Relaxed structures: MoSeTe

The amount of Cr in MoSeTe was varied, by putting it in place of one Mo atom (next to 3 Se and 3 Te) in cells of 36 and 12 atoms. In each cell the atoms and the lattice relaxed.

MoSeTe (P-6m2), relaxed in rev-vdW-DF2 (VASP):
{"group": "P-6m2", "cell": {"a": 3.418, "c": 27.145}, "sites": [["Mo", "1c", "1/3", "2/3", 0], ["Mo", "1d", "1/3", "2/3", 0.5], ["Mo", "2g", 0, 0, 0.2354], ["Se", "2g", 0, 0, 0.0604], ["Se", "2h", "1/3", "2/3", 0.1756], ["Te", "2g", 0, 0, 0.4314], ["Te", "2h", "1/3", "2/3", 0.3044]]}

Cr substituting for Mo (next to 3 Se and 3 Te) in MoSeTe (P-6m2), 8.33% Cr, relaxed in rev-vdW-DF2 (VASP) (doubtful):
{"group": "P31m", "cell": {"a": 5.911, "c": 27.087}, "sites": [["Cr", "1a", 0, 0, 0.0143], ["Mo", "1a", 0, 0, 0.4853], ["Mo", "2b", "1/3", "2/3", 0.0152], ["Mo", "2b", "1/3", "2/3", 0.4853], ["Mo", "3c", 0, 0.3335, 0.2492], ["Mo", "3c", 0, 0.3341, 0.7507], ["Se", "1a", 0, 0, 0.1888], ["Se", "1a", 0, 0, 0.3098], ["Se", "2b", "1/3", "2/3", 0.1885], ["Se", "2b", "1/3", "2/3", 0.3098], ["Se", "3c", 0, 0.3208, 0.0731], ["Se", "3c", 0, 0.3333, 0.4253], ["Te", "1a", 0, 0, 0.682], ["Te", "1a", 0, 0, 0.8192], ["Te", "2b", "1/3", "2/3", 0.6818], ["Te", "2b", "1/3", "2/3", 0.8196], ["Te", "3c", 0, 0.3251, 0.9473], ["Te", "3c", 0, 0.3333, 0.5545]]}

Cr substituting for Mo (next to 3 Se and 3 Te) in MoSeTe (P-6m2), 25% Cr, relaxed in rev-vdW-DF2 (VASP) (doubtful):
12
Lattice="3.3995 0 0 -1.6997 2.944 0 0 0 26.9537" pbc="T T T"
Cr 0 0 0.418
Se 0 1.963 1.906
Se 0 0 5.023
Mo 0 1.963 6.668
Se 0 0 8.312
Se 0 1.963 11.443
Mo 0 0 13.073
Te 0 1.963 14.953
Te 0 0 18.407
Mo 0 1.963 20.275
Te 0 0 22.145
Te 0 1.963 25.622
